NbW2Al5 (P4/mmm)

NbW2Al5 was built from TiW2Al5 (P4/mmm; itself made from W2CuAl5 by substitution) by replacing Ti by Nb.

Method
VASP relaxed the cell in r2SCAN, with PBE PAW potentials (Al, Nb_sv, W_sv), a 450 eV cutoff, Gaussian smearing of 0.1 eV. A copy was also relaxed with PBEsol (VASP) and the machine-learned potential PET-MAD-S 1.6.

Computing times, on virtual CPUs of a shared Intel Xeon server
Method | k-points | One run
r2SCAN (VASP) | 10×10×5 | not given
PBEsol (VASP) | 10×10×5 | not given
TASK (VASP) | 10×10×5 | not given
TPSS (VASP) | 10×10×5 | not given
PET-MAD-S 1.6 | n/a | under 1 s on 1 CPU
PBEsol+DMFT (w2dynamics) | 10×10×6 | 11 min on 8 CPUs
One run is the wall time to compute the 8-atom cell from scratch, at fixed geometry with those k-points, plus any analysis of its bands, orbitals and charges, which differs between methods. DMFT's k-points and times are for primitive cells, which can have fewer atoms, and one run covers its bands and all the iterations of its loop.

A machine-learned potential finds that this structure, once disturbed, distorts and gains at least 11 meV per atom. Optical values are for the mean permittivity over polarisations, from direct transitions, broadened by 0.1 eV or more, and lack excitons, local fields and phonons. They have a k-mesh of their own (22×22×10), which can leave them a few per cent off. Free electrons have Gaussian fillings of 0.2 eV here, and an assumed damping of 0.1 eV. In tests on known metals, the reflectance of orange or red light was typically 5 points off, but up to 30 in coloured ones such as copper and gold. In tests on known crystals, the index and extinction at 193 nm were typically 0.1 off, and at times 0.6. The density of states is a broadened average over interpolated bands, and can be 20% or more from the value at the Fermi level itself.

Properties
Formation energy (eV/atom): r2SCAN gives −0.103, PBEsol gives −0.065, PET-MAD-S 1.6 gives −0.108
Volume per atom (Å³): r2SCAN gives 15.43, PBEsol gives 15.34, PET-MAD-S 1.6 gives 15.48
Reflectance at 589 nm (%): r2SCAN gives 54.7, PBEsol gives 56.8
Refractive index at 589 nm: r2SCAN gives 4.32, PBEsol gives 4.14
Extinction coefficient at 193 nm: r2SCAN gives 2.42, PBEsol gives 2.84
Density of states at E_F (states/eV per atom): r2SCAN gives 0.65, PBEsol gives 0.72

It has no band gap in r2SCAN, and the states at the Fermi level are mainly W d and Nb d. Dynamical mean-field theory (PBEsol+DMFT in w2dynamics; U = 3 eV and J = 0.48 eV on Nb d) describes the paramagnet at 600 K. Such results depend on U and J. The paramagnet is a Fermi liquid. It has a mass enhancement of 1.0 and no large unscreened d moment.

Stability
At 0 K, PBEsol finds it unstable against strain.

Structure
{"space_group": "P4/mmm (No. 123)", "abc_angstrom": [3.903, 3.903, 8.103], "angles": [90, 90, 90], "sites": [["Al", "4i", 0, 0.5, 0.2459], ["Al", "1c", 0.5, 0.5, 0], ["Nb", "1b", 0, 0, 0.5], ["W", "1a", 0, 0, 0], ["W", "1d", 0.5, 0.5, 0.5]]}